Orthorhombic Mn2Co2Al3In from first principles

Mn2Co2Al3In was built from MnFeAl2 (P4/mmm; itself made from FeAl by substitution) by replacing Fe by Co, then replacing 25% of the Al by In in an ordered pattern.

PBE: plane-wave DFT (VASP), gave the structure
PET-OMat-S: machine-learned potential, relaxed for itself

Computing times, on virtual CPUs of a shared server
Method | k-points | One run
PBE (VASP) | 8×8×8 | 3.5 min on 8 CPUs
PET-OMat-S | n/a | under 1 s on 1 CPU
One run is the wall time to compute the 8-atom cell from scratch, at fixed geometry with those k-points, plus any analysis of its bands, orbitals and charges, which differs between methods.

The density of states is a broadened average over interpolated bands, and can be 20% or more from the value at the Fermi level itself. The formation energy's elemental references include antiferromagnetic fcc Mn. Bulk Mn2Co2Al3In was computed with parallel spins. At its relaxed geometry under PBE, one antiparallel start ends about 70 meV per magnetic atom higher, and no other order was tried.

The crystal is orthorhombic (Fmmm). Its primitive cell in POSCAR format:
Mn2Co2Al3In
1.0
-4.2258 0 2.9403
0 -4.2539 2.9403
4.2258 0 2.9403
In Al Mn Co
1 3 2 2
Direct
0.75 0.5 0.75
0.25 0.5 0.25
0.25 0 0.75
0.75 0 0.25
0.25 0 0.25
0.75 0 0.75
0.25 0.5 0.75
0.75 0.5 0.25

At 0 K, PET-OMat-S finds it unstable, with imaginary vibration at the zone centre (down to 46i cm⁻¹). Its PBE energy of mixing from MnCoAl2 and MnCoIn2 in the P4/mmm structure is +84 meV/atom.

Property | PBE | PET-OMat-S
Formation energy (eV/atom) | −0.159 | −0.172
Spin moment per atom (μB) | 0.38 | n/a
Volume per atom (Å³) | 13.21 | 13.20
Bulk modulus (GPa) | n/a | 128
Density of states within 0.4 eV of E_F (states/eV per atom) | 0.79 | n/a

It has no band gap in PBE, and the states at the Fermi level are mainly Mn d and Co d.